Magnetic moments of Dy4V6Os7 (Im-3m)

The starting structure is that of Lu4Os7Ge6 (Im-3m), with Lu replaced by Dy, and Ge replaced by V.

VASP relaxed the atoms and the lattice in PBE, with PBE PAW potentials (V_pv, Dy_3, Os), a 520 eV cutoff, Gaussian smearing of 0.1 eV and 5×5×5 k-points along the computed cell's own vectors. The spins are collinear and spin–orbit coupling is left out, so no moment has an orbital part. An atom's moment is the part within a sphere round it, so the atoms' moments needn't add up to the cell's.

Computing times, on virtual CPUs of a shared Intel Xeon server
Method | k-points | Work | Runs | Total CPU time
PBE (VASP) | 5×5×5 | 1 cell of 17 atoms, relaxed | 4 | 2 h
A total includes any relaxation, mostly from another method's geometry, and further runs for band edges, spin states, other properties or references, whose cells and meshes can differ.

A machine-learned potential finds that the relaxed structure, once disturbed, distorts and gains about 13 meV per atom or more. The 4f electrons of Dy are frozen in the core, as in Dy³⁺, so no computed moment includes theirs. By Hund's rules the free ion has 10 μB, from spin and orbit together, and a crystal's field can lower that. The PBE formation energy is against the pure elements, each relaxed by the same method, and has no fitted corrections. In a test on known compounds, such values lay typically 0.05 eV per atom from measured enthalpies, and over 0.18 in one case of ten.

The crystal is cubic, Im-3m (No. 229), with a = 8.413 Å. These and the sites are of the conventional cell, and the computed one has 17 atoms.

Element | Site | Position | Spin moment in PBE, without the 4f electrons of Dy (μB)
V | 12e | 0, 0, 0.3214 | 0.00
Dy | 8c | 1/4, 1/4, 1/4 | 0.00
Os | 12d | 0, 1/4, 1/2 | 0.00
Os | 2a | 0, 0, 0 | 0.00

Property | Method and value
Net spin moment of the 17-atom cell, without the 4f electrons of Dy | PBE gives 0.00 μB
Formation energy | PBE gives 0.042 eV/atom
Volume | PBE gives 17.51 Å³ per atom

In PBE the state given has no atom with a moment of 0.1 μB or more, and no gap or one of under 0.1 eV. Its spins started with sizes of 2.5 μB on V. The crystal was first relaxed from a start with parallel spins, and two other patterns of signs were then tried at that geometry. Both ended with much the same moments as the first. An order that wasn't tried may lie lower. The relaxation kept the symmetry of the atoms and their starting spins. Any distortions of under 0.02 Å were then averaged out.

As the formation energy is positive, the crystal is unstable against its elements in this method.